Computed properties of In7P2As4Sb (R3m)

The starting structure is that of InAs (F-43m), with 2/7 of the As replaced by P and 1/7 of the As replaced by Sb in one ordered arrangement.

Structure relaxed by r2SCAN in our DFT code. Relaxed separately: PBEsol (our DFT code).

Computing times, on virtual CPUs of a shared AMD EPYC server
Method | k-points | One run
r2SCAN (our DFT code) | 6×6×6 | 2 min on 2 CPUs
PBEsol (our DFT code) | 6×6×6 | 2.4 min on 1 CPU
r2SCAN+D3(BJ) (our DFT code) | 6×6×6 | 2.3 min on 1 CPU
MGGAC (VASP) | 6×6×6 | not given
HSE06 (our DFT code) | 4×4×4 | 1.7 min on 6 CPUs
One run is the wall time to compute the 14-atom cell from scratch, at fixed geometry with those k-points, plus any analysis of its bands, orbitals and charges, which differs between methods. Semilocal runs correct the energies, forces and stresses of HSE06 (our DFT code) for a coarse k-mesh, and a single run's time leaves them out.

The formation energy's elemental references include orthorhombic P. For the thermal conductivity, force constants were fitted to randomly displaced supercells, with k-meshes of their own, for the phonons' Boltzmann equation with three-phonon, four-phonon and isotope scattering. The crystal is perfect, ordered and at its 0 K volume, and conduction and scattering by electrons are left out. With r2SCAN or PBEsol, half of about 90 measured crystals came within a fifth and nine in ten within a factor of 2, not counting the softest and most anharmonic, for which no value is given. Where a gap was too narrow for Born charges, long-range dipole forces are left out, which in tests changed a value by up to about 10%. A random alloy can conduct several times less than an ordered one, and tens of times less if its masses differ widely. A learned potential lacks long-range dipole forces, and is typically 10 to 25% from DFT.

The crystal is trigonal (R3m). Its primitive cell in extended XYZ format, in Å:
14
Lattice="-2.1617 3.7441 0 2.1617 3.7441 0 -2.1617 -1.248 -24.7475" pbc="T T T"
P 0 2.496 -3.446
P 0 2.496 -14.275
As -2.162 3.744 -0.019
As 0 4.992 -6.892
As -2.162 1.248 -17.721
As -2.162 3.744 -21.244
In -2.162 3.744 -2.665
In 0 2.496 -6.01
In 0 4.992 -9.52
In -2.162 3.744 -13.493
In 0 2.496 -16.843
In -2.162 1.248 -20.366
In -2.162 3.744 -23.889
Sb -2.162 3.744 -10.663

Formation energy (eV/atom): r2SCAN gives −0.340, PBEsol gives −0.157
Volume per atom (Å³): r2SCAN gives 28.61, PBEsol gives 28.25
Mean lattice thermal conductivity at 300 K (W/(m K)): r2SCAN gives 12.9, PBEsol gives 10.3
Bulk modulus (GPa): PBEsol gives 56

It has no band gap in r2SCAN. It has none in HSE06 either. MGGAC in the program VASP disagrees on the band gap, giving 0.28 eV. The hybrid B3LYP in our DFT code has no result, as its electronic state failed the program's own checks.

At 0 K, r2SCAN finds no imaginary vibration at the zone centre.